Computed properties of Ru7Ni3 (Amm2)

The starting structure is that of Ru (P6_3/mmc), with 3/10 of the Ru replaced by Ni in one ordered arrangement.

How was it computed?
PBE: plane-wave DFT (VASP), gave the structure
PET-OMat-S: machine-learned potential, relaxed for itself
r2SCAN: meta-GGA DFT (VASP), relaxed for itself

Computing times, on virtual CPUs of a shared server
Method | k-points | One run
PBE (VASP) | 12×8×12 | 2.8 min on 16 CPUs
r2SCAN (VASP) | 12×8×12 | 5.2 min on 16 CPUs
PET-OMat-S | n/a | under 1 s on 1 CPU
One run is the wall time to compute the 10-atom cell from scratch, at fixed geometry with those k-points, plus any analysis of its bands, orbitals and charges, which differs between methods.

The density of states is a broadened average over interpolated bands, and can be 20% or more from the value at the Fermi level itself. The properties listed below are for a state with no moment on Ni.

Where are the atoms?
The crystal is orthorhombic (Amm2). Its primitive cell in POSCAR format:
Ru7Ni3
1.0
-2.6903 0 0
0 0 4.2488
1.3452 11.371 0
Ni Ru
3 7
Direct
0.2697 0 0.5394
0.3333 0.5 0.6665
0.8627 0 0.7253
0.5314 0.5 0.0628
0.0669 0 0.1338
0.1359 0.5 0.2717
0.6708 0 0.3416
0.7385 0.5 0.4771
0.9286 0.5 0.8572
0.4623 0 0.9247

What does the calculation predict?
Property | Method and value
Formation energy (eV/atom) | PBE gives 0.061, PET-OMat-S gives 0.067
Volume per atom (Å³) | PBE gives 13.00, PET-OMat-S gives 12.98, r2SCAN gives 12.70
Bulk modulus (GPa) | PET-OMat-S gives 262
Density of states at E_F (states/eV per atom) | PBE gives 1.17, r2SCAN gives 1.05

It has no band gap in PBE, and the states at the Fermi level are mainly Ru d and Ni d.

What is known of its stability?
At 0 K, PET-OMat-S finds no imaginary vibration in a supercell of 80 atoms. In PBE it is unstable against its elements.